Relaxed structures: InAl7As8

In InAl7As8, one In atom in 4 was replaced by Zn or Pb. All runs used one cell of 64 atoms, in which the atoms and the lattice relaxed.

InAl7As8 (Pmm2), relaxed in r2SCAN+rVV10 (our DFT code):
{"group": "Pmm2", "cell": {"a": 4.039, "b": 8.083, "c": 11.432}, "sites": [["Al", "1c", 0.5, 0, 0.7501], ["Al", "1d", 0.5, 0.5, 0.2499], ["Al", "1d", 0.5, 0.5, 0.7499], ["Al", "2g", 0, 0.2533, 0.9958], ["Al", "2g", 0, 0.2543, 0.5043], ["As", "1a", 0, 0, 0.3903], ["As", "1a", 0, 0, 0.8748], ["As", "1b", 0, 0.5, 0.375], ["As", "1b", 0, 0.5, 0.8711], ["As", "2h", 0.5, 0.2515, 0.6272], ["As", "2h", 0.5, 0.262, 0.1175], ["In", "1c", 0.5, 0, 0.2494]]}

InAl7As8 (Pmm2), relaxed in LDA (CP2K):
{"group": "Pmm2", "cell": {"a": 4.016, "b": 8.034, "c": 11.361}, "sites": [["Al", "1c", 0.5, 0, 0.7501], ["Al", "1d", 0.5, 0.5, 0.2501], ["Al", "1d", 0.5, 0.5, 0.7499], ["Al", "2g", 0, 0.2532, 0.9958], ["Al", "2g", 0, 0.2543, 0.5042], ["As", "1a", 0, 0, 0.3902], ["As", "1a", 0, 0, 0.8748], ["As", "1b", 0, 0.5, 0.375], ["As", "1b", 0, 0.5, 0.8712], ["As", "2h", 0.5, 0.2515, 0.6271], ["As", "2h", 0.5, 0.2622, 0.1175], ["In", "1c", 0.5, 0, 0.2493]]}

Zn substituting for In in InAl7As8 (Pmm2), 1 in 4, relaxed in r2SCAN (our DFT code):
{"group": "Fmm2", "cell": {"a": 16.086, "b": 16.164, "c": 22.972}, "sites": [["Al", "4a", 0, 0, 0.2497], ["Al", "4a", 0, 0, 0.75], ["Al", "8b", 0.25, 0.25, 0.2502], ["Al", "8b", 0.25, 0.25, 0.4999], ["Al", "8c", 0, 0.2468, 0.0007], ["Al", "8c", 0, 0.25, 0.2499], ["Al", "8d", 0.2497, 0, 0.2499], ["Al", "16e", 0.1226, 0.1262, 0.1259], ["Al", "16e", 0.1242, 0.1255, 0.874], ["Al", "16e", 0.1252, 0.1277, 0.373], ["Al", "16e", 0.1252, 0.1269, 0.6272], ["As", "8c", 0, 0.1242, 0.0629], ["As", "8c", 0, 0.1256, 0.3114], ["As", "8c", 0, 0.1259, 0.8111], ["As", "8c", 0, 0.1323, 0.5661], ["As", "8d", 0.116, 0, 0.9325], ["As", "8d", 0.125, 0, 0.1873], ["As", "8d", 0.1251, 0, 0.6874], ["As", "8d", 0.1263, 0, 0.4299], ["As", "16e", 0.1248, 0.2496, 0.9375], ["As", "16e", 0.125, 0.2493, 0.1891], ["As", "16e", 0.2494, 0.1254, 0.8117], ["As", "16e", 0.2495, 0.131, 0.0661], ["In", "4a", 0, 0, 0.5013], ["In", "8d", 0.2457, 0, 0.0003], ["Zn", "4a", 0, 0, 0.0025]]}

Zn substituting for In in InAl7As8 (Pmm2), 1 in 4, relaxed in PBEsol (our DFT code):
{"group": "Fmm2", "cell": {"a": 16.094, "b": 16.149, "c": 22.903}, "sites": [["Al", "4a", 0, 0, 0.2496], ["Al", "4a", 0, 0, 0.7501], ["Al", "8b", 0.25, 0.25, 0.2502], ["Al", "8b", 0.25, 0.25, 0.4998], ["Al", "8c", 0, 0.2468, 0.0007], ["Al", "8c", 0, 0.2499, 0.7499], ["Al", "8d", 0.2497, 0, 0.2499], ["Al", "16e", 0.1225, 0.1261, 0.1257], ["Al", "16e", 0.1243, 0.1251, 0.8742], ["Al", "16e", 0.1252, 0.1277, 0.3731], ["Al", "16e", 0.1253, 0.1268, 0.6271], ["As", "8c", 0, 0.1235, 0.0625], ["As", "8c", 0, 0.1256, 0.3114], ["As", "8c", 0, 0.1258, 0.8114], ["As", "8c", 0, 0.1321, 0.566], ["As", "8d", 0.1155, 0, 0.9334], ["As", "8d", 0.125, 0, 0.1872], ["As", "8d", 0.125, 0, 0.6875], ["As", "8d", 0.1261, 0, 0.4302], ["As", "16e", 0.1247, 0.2496, 0.9375], ["As", "16e", 0.125, 0.2493, 0.189], ["As", "16e", 0.2493, 0.1254, 0.8118], ["As", "16e", 0.2495, 0.1307, 0.066], ["In", "4a", 0, 0, 0.5011], ["In", "8d", 0.2458, 0, 0.9997], ["Zn", "4a", 0, 0, 0.0022]]}

Zn substituting for In in InAl7As8 (Pmm2), 1 in 4, relaxed in r2SCAN+rVV10 (our DFT code):
{"group": "Fmm2", "cell": {"a": 16.047, "b": 16.129, "c": 22.897}, "sites": [["Al", "4a", 0, 0, 0.2497], ["Al", "4a", 0, 0, 0.75], ["Al", "8b", 0.25, 0.25, 0.2502], ["Al", "8b", 0.25, 0.25, 0.4999], ["Al", "8c", 0, 0.2469, 0.0007], ["Al", "8c", 0, 0.25, 0.2499], ["Al", "8d", 0.2497, 0, 0.2499], ["Al", "16e", 0.1226, 0.1262, 0.1259], ["Al", "16e", 0.1242, 0.1254, 0.874], ["Al", "16e", 0.1252, 0.1277, 0.3731], ["Al", "16e", 0.1252, 0.1268, 0.6272], ["As", "8c", 0, 0.124, 0.0628], ["As", "8c", 0, 0.1256, 0.3114], ["As", "8c", 0, 0.1259, 0.8111], ["As", "8c", 0, 0.1323, 0.566], ["As", "8d", 0.1158, 0, 0.9327], ["As", "8d", 0.125, 0, 0.1872], ["As", "8d", 0.1251, 0, 0.6874], ["As", "8d", 0.1263, 0, 0.43], ["As", "16e", 0.1248, 0.2496, 0.9375], ["As", "16e", 0.125, 0.2493, 0.189], ["As", "16e", 0.2493, 0.1254, 0.8117], ["As", "16e", 0.2495, 0.131, 0.0661], ["In", "4a", 0, 0, 0.5013], ["In", "8d", 0.2457, 0, 0.0002], ["Zn", "4a", 0, 0, 0.0026]]}

Zn substituting for In in InAl7As8 (Pmm2), 1 in 4, relaxed in LDA (CP2K):
{"group": "Fmm2", "cell": {"a": 15.958, "b": 16.024, "c": 22.757}, "sites": [["Al", "4a", 0, 0, 0.2496], ["Al", "4a", 0, 0, 0.7501], ["Al", "8b", 0.25, 0.25, 0.2502], ["Al", "8b", 0.25, 0.25, 0.4997], ["Al", "8c", 0, 0.2468, 0.0007], ["Al", "8c", 0, 0.2499, 0.7499], ["Al", "8d", 0.2496, 0, 0.2499], ["Al", "16e", 0.1225, 0.1262, 0.1258], ["Al", "16e", 0.1242, 0.1252, 0.8742], ["Al", "16e", 0.1252, 0.1278, 0.3731], ["Al", "16e", 0.1253, 0.1268, 0.6271], ["As", "8c", 0, 0.1237, 0.0626], ["As", "8c", 0, 0.1257, 0.3114], ["As", "8c", 0, 0.1259, 0.8113], ["As", "8c", 0, 0.1324, 0.566], ["As", "8d", 0.1153, 0, 0.9331], ["As", "8d", 0.125, 0, 0.1872], ["As", "8d", 0.1251, 0, 0.6874], ["As", "8d", 0.1262, 0, 0.43], ["As", "16e", 0.1247, 0.2496, 0.9375], ["As", "16e", 0.125, 0.2493, 0.189], ["As", "16e", 0.2493, 0.1254, 0.8117], ["As", "16e", 0.2495, 0.131, 0.0661], ["In", "4a", 0, 0, 0.5013], ["In", "8d", 0.2458, 0, 0], ["Zn", "4a", 0, 0, 0.0026]]}

Pb substituting for In in InAl7As8 (Pmm2), 1 in 4, relaxed in r2SCAN (our DFT code):
{"group": "Fmm2", "cell": {"a": 16.21, "b": 16.258, "c": 22.983}, "sites": [["Al", "4a", 0, 0, 0.2497], ["Al", "4a", 0, 0, 0.7497], ["Al", "8b", 0.25, 0.25, 0.2507], ["Al", "8b", 0.25, 0.25, 0.4999], ["Al", "8c", 0, 0.2475, 0.4995], ["Al", "8c", 0, 0.2499, 0.75], ["Al", "8d", 0.2497, 0, 0.2498], ["Al", "16e", 0.1248, 0.1268, 0.3728], ["Al", "16e", 0.1251, 0.1266, 0.6271], ["Al", "16e", 0.1255, 0.1279, 0.8719], ["Al", "16e", 0.126, 0.1283, 0.1282], ["As", "8c", 0, 0.1257, 0.8111], ["As", "8c", 0, 0.1258, 0.3111], ["As", "8c", 0, 0.1303, 0.5664], ["As", "8c", 0, 0.1408, 0.07], ["As", "8d", 0.1244, 0, 0.4297], ["As", "8d", 0.1248, 0, 0.1871], ["As", "8d", 0.1252, 0, 0.6875], ["As", "8d", 0.1294, 0, 0.9267], ["As", "16e", 0.1251, 0.2499, 0.4371], ["As", "16e", 0.1257, 0.2489, 0.6901], ["As", "16e", 0.2492, 0.1258, 0.3111], ["As", "16e", 0.2499, 0.1311, 0.0661], ["In", "4a", 0, 0, 0.5007], ["In", "8d", 0.2493, 0, 0.5002], ["Pb", "4a", 0, 0, 0.0026]]}

Pb substituting for In in InAl7As8 (Pmm2), 1 in 4, relaxed in PBEsol (our DFT code):
{"group": "Fmm2", "cell": {"a": 16.199, "b": 16.242, "c": 22.941}, "sites": [["Al", "4a", 0, 0, 0.2497], ["Al", "4a", 0, 0, 0.7496], ["Al", "8b", 0.25, 0.25, 0.2509], ["Al", "8b", 0.25, 0.25, 0.4998], ["Al", "8c", 0, 0.2475, 0.4991], ["Al", "8c", 0, 0.25, 0.7499], ["Al", "8d", 0.2498, 0, 0.2498], ["Al", "16e", 0.1247, 0.1267, 0.3729], ["Al", "16e", 0.1251, 0.1266, 0.627], ["Al", "16e", 0.1253, 0.1279, 0.8719], ["Al", "16e", 0.1261, 0.1282, 0.1281], ["As", "8c", 0, 0.1257, 0.811], ["As", "8c", 0, 0.1257, 0.3111], ["As", "8c", 0, 0.1305, 0.5664], ["As", "8c", 0, 0.1408, 0.0699], ["As", "8d", 0.1242, 0, 0.43], ["As", "8d", 0.1248, 0, 0.1871], ["As", "8d", 0.1252, 0, 0.6874], ["As", "8d", 0.129, 0, 0.9271], ["As", "16e", 0.1252, 0.2499, 0.4371], ["As", "16e", 0.1258, 0.2489, 0.6901], ["As", "16e", 0.2492, 0.1255, 0.3113], ["As", "16e", 0.2499, 0.1309, 0.0659], ["In", "4a", 0, 0, 0.501], ["In", "8d", 0.2492, 0, 0.5001], ["Pb", "4a", 0, 0, 0.003]]}

Pb substituting for In in InAl7As8 (Pmm2), 1 in 4, relaxed in r2SCAN+rVV10 (our DFT code):
{"group": "Fmm2", "cell": {"a": 16.167, "b": 16.217, "c": 22.919}, "sites": [["Al", "4a", 0, 0, 0.2497], ["Al", "4a", 0, 0, 0.7497], ["Al", "8b", 0.25, 0.25, 0.2507], ["Al", "8b", 0.25, 0.25, 0.4999], ["Al", "8c", 0, 0.2475, 0.4994], ["Al", "8c", 0, 0.2499, 0.75], ["Al", "8d", 0.2497, 0, 0.2498], ["Al", "16e", 0.1248, 0.1268, 0.3728], ["Al", "16e", 0.1251, 0.1266, 0.6271], ["Al", "16e", 0.1254, 0.1279, 0.8719], ["Al", "16e", 0.126, 0.1282, 0.1282], ["As", "8c", 0, 0.1257, 0.3111], ["As", "8c", 0, 0.1257, 0.811], ["As", "8c", 0, 0.1304, 0.5664], ["As", "8c", 0, 0.1409, 0.07], ["As", "8d", 0.1244, 0, 0.4298], ["As", "8d", 0.1248, 0, 0.1871], ["As", "8d", 0.1252, 0, 0.6875], ["As", "8d", 0.1292, 0, 0.9268], ["As", "16e", 0.1251, 0.2499, 0.4371], ["As", "16e", 0.1257, 0.2489, 0.6901], ["As", "16e", 0.2492, 0.1257, 0.3112], ["As", "16e", 0.2499, 0.131, 0.066], ["In", "4a", 0, 0, 0.5007], ["In", "8d", 0.2493, 0, 0.5002], ["Pb", "4a", 0, 0, 0.0028]]}

Pb substituting for In in InAl7As8 (Pmm2), 1 in 4, relaxed in LDA (CP2K):
{"group": "Fmm2", "cell": {"a": 16.073, "b": 16.118, "c": 22.753}, "sites": [["Al", "4a", 0, 0, 0.2498], ["Al", "4a", 0, 0, 0.7495], ["Al", "8b", 0.25, 0.25, 0.2509], ["Al", "8b", 0.25, 0.25, 0.4998], ["Al", "8c", 0, 0.2477, 0.4991], ["Al", "8c", 0, 0.2499, 0.2499], ["Al", "8d", 0.2498, 0, 0.2498], ["Al", "16e", 0.1248, 0.1267, 0.3729], ["Al", "16e", 0.125, 0.1278, 0.8721], ["Al", "16e", 0.1251, 0.1267, 0.6271], ["Al", "16e", 0.1259, 0.128, 0.1279], ["As", "8c", 0, 0.1257, 0.3112], ["As", "8c", 0, 0.1257, 0.811], ["As", "8c", 0, 0.1311, 0.5665], ["As", "8c", 0, 0.1396, 0.0691], ["As", "8d", 0.1243, 0, 0.4299], ["As", "8d", 0.1248, 0, 0.1872], ["As", "8d", 0.1252, 0, 0.6874], ["As", "8d", 0.1277, 0, 0.9277], ["As", "16e", 0.1252, 0.2498, 0.437], ["As", "16e", 0.1257, 0.2492, 0.69], ["As", "16e", 0.2495, 0.1255, 0.3114], ["As", "16e", 0.2499, 0.1311, 0.066], ["In", "4a", 0, 0, 0.5012], ["In", "8d", 0.2494, 0, 0.5002], ["Pb", "4a", 0, 0, 0.0028]]}
